Relaxed structures: WV3O8

Shear strain was applied to WV3O8 between [010] and [001]. The strain is the decrease of the right angle between them, in hundredths of a radian. Indices refer to the conventional cell of the ordered crystal (P2/m). Only the atoms relaxed in the strained cells.

WV3O8 (P2/m), +1.2% shear strain between [010] and [001], spin-polarized, relaxed in PBEsol (VASP):
{"group": "P-1", "cell": {"a": 2.83, "b": 4.632, "c": 9.241, "alpha": 89.27, "beta": 89.31, "gamma": 89.99}, "sites": [["O", "2i", 0.0019, 0.3055, 0.3987], ["O", "2i", 0.0033, 0.2816, 0.8939], ["O", "2i", 0.4977, 0.8064, 0.3546], ["O", "2i", 0.4991, 0.7889, 0.8498], ["V", "1h", 0.5, 0.5, 0.5], ["V", "2i", 0.0002, 0.9909, 0.7354], ["W", "1e", 0.5, 0.5, 0]]}

WV3O8 (P2/m), +2.4% shear strain between [010] and [001], spin-polarized, relaxed in PBEsol (VASP):
{"group": "P-1", "cell": {"a": 2.83, "b": 4.632, "c": 9.242, "alpha": 89.27, "beta": 88.62, "gamma": 89.98}, "sites": [["O", "2i", 0.0039, 0.3056, 0.3987], ["O", "2i", 0.0067, 0.2817, 0.8938], ["O", "2i", 0.4954, 0.8066, 0.3546], ["O", "2i", 0.4983, 0.7891, 0.8499], ["V", "1h", 0.5, 0.5, 0.5], ["V", "2i", 0.0005, 0.9909, 0.7355], ["W", "1e", 0.5, 0.5, 0]]}

WV3O8 (P2/m), +3.6% shear strain between [010] and [001], spin-polarized, relaxed in PBEsol (VASP):
{"group": "P-1", "cell": {"a": 2.83, "b": 4.632, "c": 9.242, "alpha": 89.27, "beta": 87.94, "gamma": 89.97}, "sites": [["O", "2i", 0.0059, 0.3058, 0.3986], ["O", "2i", 0.01, 0.2819, 0.8937], ["O", "2i", 0.4931, 0.8067, 0.3547], ["O", "2i", 0.4974, 0.7893, 0.8501], ["V", "1h", 0.5, 0.5, 0.5], ["V", "2i", 0.0008, 0.991, 0.7355], ["W", "1e", 0.5, 0.5, 0]]}
